Relaxed structures: MnFeCoNi

Biaxial strain was applied to MnFeCoNi in the (001) plane. Positive strain is tensile. Indices refer to the conventional cell of the ordered crystal (P2/m). The atoms and the rest of the lattice relaxed, so that the only stress is the imposed one.

MnFeCoNi (P2/m), -0.75% biaxial strain in the (001) plane, spin-polarized, relaxed in PBE (VASP):
{"group": "P2/m", "cell": {"a": 4.328, "b": 2.454, "c": 4.362, "beta": 109.85}, "sites": [["Co", "1f", 0, 0.5, 0.5], ["Fe", "1e", 0.5, 0.5, 0], ["Mn", "1a", 0, 0, 0], ["Ni", "1g", 0.5, 0, 0.5]]}

MnFeCoNi (P2/m), -1.5% biaxial strain in the (001) plane, spin-polarized, relaxed in PBE (VASP):
{"group": "P2/m", "cell": {"a": 4.295, "b": 2.436, "c": 4.371, "beta": 109.77}, "sites": [["Co", "1f", 0, 0.5, 0.5], ["Fe", "1e", 0.5, 0.5, 0], ["Mn", "1a", 0, 0, 0], ["Ni", "1g", 0.5, 0, 0.5]]}

MnFeCoNi (P2/m), -2.25% biaxial strain in the (001) plane, spin-polarized, relaxed in PBE (VASP):
{"group": "P2/m", "cell": {"a": 4.262, "b": 2.417, "c": 4.38, "beta": 109.68}, "sites": [["Co", "1f", 0, 0.5, 0.5], ["Fe", "1e", 0.5, 0.5, 0], ["Mn", "1a", 0, 0, 0], ["Ni", "1g", 0.5, 0, 0.5]]}

MnFeCoNi (P2/m), -2.25% biaxial strain in the (001) plane, other dimensions held, spin-polarized, relaxed in PBE (VASP):
{"group": "P2/m", "cell": {"a": 4.262, "b": 2.417, "c": 4.351, "beta": 109.56}, "sites": [["Co", "1f", 0, 0.5, 0.5], ["Fe", "1e", 0.5, 0.5, 0], ["Mn", "1a", 0, 0, 0], ["Ni", "1g", 0.5, 0, 0.5]]}
